Relaxed structures: Cd2Hg3S3Se2

Films of Cd2Hg3S3Se2 with (010) faces were cut to different thicknesses. Each has the bulk's composition, and bare surfaces. Indices refer to the conventional cell of the ordered crystal (Imm2). On the tetragonal axes of the simpler crystal in which S and Se aren't told apart, (010) is of the type {100}. The in-plane lattice was held at the bulk's, and all atoms relaxed.

Cd2Hg3S3Se2 (Imm2), relaxed in r2SCAN+D3(BJ)-ATM:
{"group": "Imm2", "cell": {"a": 4.241, "b": 4.244, "c": 29.783}, "sites": [["Cd", "2a", 0, 0, 0.0022], ["Cd", "2a", 0, 0, 0.2039], ["Hg", "2a", 0, 0, 0.3963], ["Hg", "2a", 0, 0, 0.5981], ["Hg", "2a", 0, 0, 0.7996], ["S", "2b", 0, 0.5, 0.3479], ["S", "2b", 0, 0.5, 0.5494], ["S", "2b", 0, 0.5, 0.7511], ["Se", "2b", 0, 0.5, 0.1516], ["Se", "2b", 0, 0.5, 0.9498]]}

The (010) surface of Cd2Hg3S3Se2 (Imm2), 4.2 Å film, relaxed in HSE06:
20
Lattice="4.256 0 0 0 29.9656 0 0 0 15.1126" pbc="T T F"
Se 0 4.269 6.031
Se 0 28.321 6.069
S 0 10.324 6.486
S 0 16.258 6.491
S 0 22.161 6.526
Hg 2.128 3.145 7.022
Hg 2.128 27.183 7.033
Hg 2.128 9.228 7.219
Cd 2.128 15.25 7.309
Cd 2.128 21.18 7.367
Cd 0 6.198 7.745
Cd 0 0.267 7.803
Hg 0 24.21 7.893
Hg 0 12.201 8.08
Hg 0 18.128 8.09
S 2.128 1.275 8.621
S 2.128 7.178 8.587
S 2.128 25.307 8.626
Se 2.128 13.338 9.043
Se 2.128 19.251 9.081

The (010) surface of Cd2Hg3S3Se2 (Imm2), 4.2 Å film, relaxed in PBEsol:
20
Lattice="4.2165 0 0 0 29.693 0 0 0 15.1126" pbc="T T F"
Se 0 4.244 6.039
Se 0 28.062 6.083
S 0 10.215 6.451
S 0 16.111 6.462
S 0 21.962 6.485
Hg 2.108 3.121 7.055
Hg 2.108 26.929 7.077
Hg 2.108 9.13 7.224
Cd 2.108 15.121 7.314
Cd 2.108 20.995 7.356
Cd 0 0.274 7.799
Cd 0 6.148 7.756
Hg 0 23.976 7.889
Hg 0 12.082 8.036
Hg 0 17.967 8.058
S 2.108 7.115 8.627
S 2.108 1.265 8.651
S 2.108 25.061 8.662
Se 2.108 13.216 9.03
Se 2.108 19.09 9.074

The (010) surface of Cd2Hg3S3Se2 (Imm2), 4.2 Å film, relaxed in r2SCAN:
20
Lattice="4.2581 0 0 0 29.9142 0 0 0 15.1126" pbc="T T F"
Se 0 4.272 6.035
Se 0 28.27 6.078
S 0 10.291 6.45
S 0 16.226 6.462
S 0 22.12 6.488
Hg 2.129 3.147 7.05
Hg 2.129 27.134 7.07
Hg 2.129 9.202 7.226
Cd 2.129 15.235 7.312
Cd 2.129 21.153 7.357
Cd 0 0.278 7.801
Cd 0 6.196 7.756
Hg 0 24.159 7.887
Hg 0 12.177 8.042
Hg 0 18.104 8.063
S 2.129 7.163 8.625
S 2.129 1.269 8.65
S 2.129 25.248 8.663
Se 2.129 13.313 9.035
Se 2.129 19.229 9.078

The (010) surface of Cd2Hg3S3Se2 (Imm2), 4.2 Å film, relaxed in r2SCAN+D3(BJ)-ATM:
20
Lattice="4.2407 0 0 0 29.7804 0 0 0 15.1126" pbc="T T F"
Se 0 4.254 6.023
Se 0 28.149 6.066
S 0 10.249 6.437
S 0 16.157 6.449
S 0 22.022 6.475
Hg 2.12 3.128 7.05
Hg 2.12 27.011 7.072
Hg 2.12 9.156 7.225
Cd 2.12 15.165 7.311
Cd 2.12 21.054 7.356
Cd 0 0.275 7.802
Cd 0 6.164 7.757
Hg 0 24.047 7.888
Hg 0 12.121 8.041
Hg 0 18.019 8.062
S 2.12 7.132 8.638
S 2.12 1.267 8.664
S 2.12 25.139 8.675
Se 2.12 13.259 9.046
Se 2.12 19.145 9.089

The (010) surface of Cd2Hg3S3Se2 (Imm2), 6.3 Å film, relaxed in HSE06:
30
Lattice="4.256 0 0 0 29.9656 0 0 0 17.2253" pbc="T T F"
Se 0 4.491 6.294
Se 0 28.446 6.294
S 0 10.354 6.405
S 0 16.445 6.386
S 0 22.489 6.373
Cd 2.128 15.27 6.834
Cd 2.128 21.312 6.826
Hg 2.128 3.185 6.93
Hg 2.128 9.195 6.907
Hg 2.128 27.138 6.929
S 2.128 1.296 8.613
Cd 0 5.83 8.613
S 2.128 7.306 8.613
Hg 0 11.681 8.613
Se 2.128 13.327 8.613
Hg 0 17.724 8.613
Se 2.128 19.378 8.613
Hg 0 23.73 8.613
S 2.128 25.254 8.613
Cd 0 29.781 8.613
Hg 2.128 3.185 10.296
Hg 2.128 9.195 10.318
Hg 2.128 27.138 10.297
Cd 2.128 15.27 10.392
Cd 2.128 21.312 10.399
S 0 10.354 10.82
S 0 16.445 10.839
Se 0 4.491 10.932
S 0 22.489 10.852
Se 0 28.446 10.931

The (010) surface of Cd2Hg3S3Se2 (Imm2), 6.3 Å film, relaxed in PBEsol:
30
Lattice="4.2165 0 0 0 29.693 0 0 0 17.2253" pbc="T T F"
Se 0 4.457 6.299
Se 0 28.192 6.295
S 0 10.277 6.403
S 0 16.325 6.375
S 0 22.296 6.356
Cd 2.108 15.165 6.885
Cd 2.108 21.138 6.872
Hg 2.108 3.153 6.98
Hg 2.108 9.122 6.955
Hg 2.108 26.888 6.977
S 2.108 1.246 8.613
Cd 0 5.748 8.613
S 2.108 7.214 8.613
Hg 0 11.557 8.613
Se 2.108 13.21 8.613
Hg 0 17.538 8.613
Se 2.108 19.197 8.613
Hg 0 23.467 8.613
S 2.108 24.99 8.613
Cd 0 29.473 8.613
Hg 2.108 3.153 10.245
Hg 2.108 26.888 10.248
Hg 2.108 9.122 10.27
Cd 2.108 15.165 10.341
Cd 2.108 21.138 10.353
S 0 10.277 10.823
Se 0 4.457 10.927
S 0 16.325 10.85
S 0 22.296 10.869
Se 0 28.192 10.93

The (010) surface of Cd2Hg3S3Se2 (Imm2), 6.3 Å film, relaxed in r2SCAN:
30
Lattice="4.2581 0 0 0 29.9142 0 0 0 17.2253" pbc="T T F"
Se 0 4.491 6.286
S 0 22.456 6.343
Se 0 28.4 6.285
S 0 10.348 6.385
S 0 16.433 6.363
Cd 2.129 21.291 6.84
Hg 2.129 9.189 6.925
Cd 2.129 15.268 6.854
Hg 2.129 3.183 6.952
Hg 2.129 27.09 6.951
S 2.129 1.268 8.613
Cd 0 5.803 8.613
S 2.129 7.277 8.613
Hg 0 11.641 8.613
Se 2.129 13.311 8.613
Hg 0 17.672 8.613
Se 2.129 19.348 8.613
Hg 0 23.643 8.613
S 2.129 25.183 8.613
Cd 0 29.706 8.613
Hg 2.129 3.183 10.273
Hg 2.129 9.189 10.301
Hg 2.129 27.09 10.274
Cd 2.129 15.268 10.371
Cd 2.129 21.291 10.385
S 0 10.348 10.84
Se 0 4.491 10.939
S 0 16.433 10.862
S 0 22.456 10.882
Se 0 28.4 10.94

The (010) surface of Cd2Hg3S3Se2 (Imm2), 6.3 Å film, relaxed in r2SCAN+D3(BJ)-ATM:
30
Lattice="4.2407 0 0 0 29.7804 0 0 0 17.2253" pbc="T T F"
Se 0 4.479 6.282
S 0 22.366 6.336
Se 0 28.28 6.281
S 0 10.31 6.38
S 0 16.37 6.357
Cd 2.12 21.194 6.841
Hg 2.12 9.143 6.926
Cd 2.12 15.199 6.856
Hg 2.12 3.165 6.954
Hg 2.12 26.963 6.953
S 2.12 1.26 8.613
Cd 0 5.77 8.613
S 2.12 7.243 8.613
Hg 0 11.58 8.613
Se 2.12 13.252 8.613
Hg 0 17.584 8.613
Se 2.12 19.262 8.613
Hg 0 23.522 8.613
S 2.12 25.066 8.613
Cd 0 29.564 8.613
Hg 2.12 3.165 10.271
Hg 2.12 9.143 10.299
Hg 2.12 26.963 10.272
Cd 2.12 15.199 10.37
Cd 2.12 21.194 10.385
S 0 10.31 10.845
Se 0 4.479 10.943
S 0 16.37 10.868
S 0 22.366 10.889
Se 0 28.28 10.944

The (010) surface of Cd2Hg3S3Se2 (Imm2), 8.5 Å film, relaxed in HSE06:
40
Lattice="4.256 0 0 0 29.9656 0 0 0 19.3379" pbc="T T F"
S 0 16.42 6.145
S 0 10.17 6.241
Se 0 4.331 6.331
S 0 22.579 6.359
Se 0 28.436 6.428
Cd 2.128 15.313 6.787
Hg 2.128 9.101 7.005
Cd 2.128 21.453 6.956
Hg 2.128 3.154 7.223
Hg 2.128 27.22 7.266
Hg 0 11.84 8.082
Hg 0 17.918 8.142
Cd 0 5.935 8.405
Hg 0 24.006 8.413
Se 2.128 13.364 8.505
Se 2.128 19.434 8.598
Cd 0 29.951 8.566
S 2.128 7.318 8.731
S 2.128 1.354 8.945
S 2.128 25.343 8.905
S 0 10.36 10.433
S 0 16.336 10.393
S 0 22.301 10.607
Se 0 4.452 10.74
Cd 2.128 14.968 10.772
Se 0 28.347 10.833
Hg 2.128 9.023 10.925
Cd 2.128 20.918 10.932
Hg 2.128 2.935 11.196
Hg 2.128 26.822 11.256
Hg 0 12.238 12.072
Hg 0 18.137 12.115
Hg 0 24.084 12.333
Cd 0 6.47 12.382
Cd 0 0.33 12.551
Se 2.128 13.453 12.91
S 2.128 7.596 12.979
Se 2.128 19.314 13.007
S 2.128 25.152 13.097
S 2.128 1.437 13.193

The (010) surface of Cd2Hg3S3Se2 (Imm2), 8.5 Å film, relaxed in PBEsol:
40
Lattice="4.2165 0 0 0 29.693 0 0 0 19.3379" pbc="T T F"
S 0 10.086 6.246
S 0 16.27 6.159
Se 0 4.307 6.332
S 0 22.376 6.372
Se 0 28.182 6.431
Cd 2.108 15.193 6.862
Hg 2.108 9.038 7.047
Cd 2.108 21.273 7.027
Hg 2.108 3.144 7.27
Hg 2.108 26.982 7.32
Hg 0 11.714 8.114
Hg 0 17.733 8.166
Cd 0 5.872 8.408
Hg 0 23.76 8.442
Se 2.108 13.242 8.548
Se 2.108 19.253 8.636
Cd 0 29.669 8.562
S 2.108 7.244 8.75
S 2.108 25.105 8.934
S 2.108 1.333 8.958
S 0 10.259 10.404
S 0 16.18 10.38
S 0 22.091 10.587
Se 0 4.407 10.702
Cd 2.108 14.823 10.776
Se 0 28.089 10.79
Hg 2.108 8.913 10.896
Cd 2.108 20.719 10.93
Hg 2.108 2.887 11.172
Hg 2.108 26.561 11.224
Hg 0 12.135 12.018
Hg 0 17.99 12.068
Cd 0 6.426 12.311
Hg 0 23.885 12.291
Cd 0 0.346 12.476
Se 2.108 13.336 12.907
S 2.108 7.529 12.966
Se 2.108 19.153 13.006
S 2.108 24.932 13.092
S 2.108 1.424 13.179

The (010) surface of Cd2Hg3S3Se2 (Imm2), 8.5 Å film, relaxed in r2SCAN:
40
Lattice="4.2581 0 0 0 29.9142 0 0 0 19.3379" pbc="T T F"
S 0 16.374 6.132
S 0 10.135 6.221
Se 0 4.318 6.311
S 0 22.527 6.342
Se 0 28.382 6.411
Cd 2.129 15.303 6.845
Hg 2.129 9.084 7.05
Cd 2.129 21.433 7.012
Hg 2.129 3.157 7.255
Hg 2.129 27.184 7.307
Hg 0 11.833 8.03
Hg 0 17.897 8.108
Cd 0 5.925 8.377
Hg 0 23.988 8.372
Se 2.129 13.337 8.541
Cd 0 29.907 8.535
Se 2.129 19.397 8.63
S 2.129 7.285 8.762
S 2.129 25.293 8.938
S 2.129 1.338 8.964
S 0 10.336 10.4
S 0 16.295 10.374
S 0 22.242 10.576
Se 0 4.439 10.708
Cd 2.129 14.95 10.803
Se 0 28.294 10.797
Hg 2.129 9.031 10.966
Cd 2.129 20.882 10.961
Hg 2.129 2.94 11.23
Hg 2.129 26.79 11.308
Hg 0 12.227 12.031
Hg 0 18.114 12.083
Cd 0 6.476 12.326
Hg 0 24.042 12.288
Cd 0 0.345 12.493
Se 2.129 13.425 12.927
S 2.129 7.57 12.995
Se 2.129 19.275 13.026
S 2.129 25.092 13.117
S 2.129 1.417 13.206

The (010) surface of Cd2Hg3S3Se2 (Imm2), 8.5 Å film, relaxed in r2SCAN+D3(BJ)-ATM:
40
Lattice="4.2407 0 0 0 29.7804 0 0 0 19.3379" pbc="T T F"
S 0 16.296 6.112
S 0 10.072 6.216
Se 0 4.296 6.326
S 0 22.445 6.333
Se 0 28.269 6.422
Cd 2.12 15.228 6.845
Cd 2.12 21.35 7.015
Hg 2.12 9.028 7.065
Hg 2.12 3.139 7.287
Hg 2.12 27.071 7.331
Hg 0 11.773 8.016
Hg 0 17.819 8.081
Cd 0 5.893 8.391
Hg 0 23.889 8.369
Se 2.12 13.271 8.541
Se 2.12 19.311 8.621
Cd 0 29.776 8.551
S 2.12 7.249 8.788
S 2.12 1.334 9
S 2.12 25.184 8.956
S 0 16.224 10.338
S 0 10.294 10.382
S 0 22.139 10.55
Se 0 4.421 10.717
Cd 2.12 14.886 10.787
Se 0 28.161 10.797
Cd 2.12 20.784 10.947
Hg 2.12 8.999 10.969
Hg 2.12 2.929 11.257
Hg 2.12 26.663 11.322
Hg 0 12.18 12.007
Hg 0 18.029 12.051
Cd 0 6.459 12.323
Hg 0 23.919 12.273
Cd 0 0.338 12.493
Se 2.12 13.379 12.916
S 2.12 7.555 13.005
Se 2.12 19.186 13.012
S 2.12 24.962 13.122
S 2.12 1.406 13.226
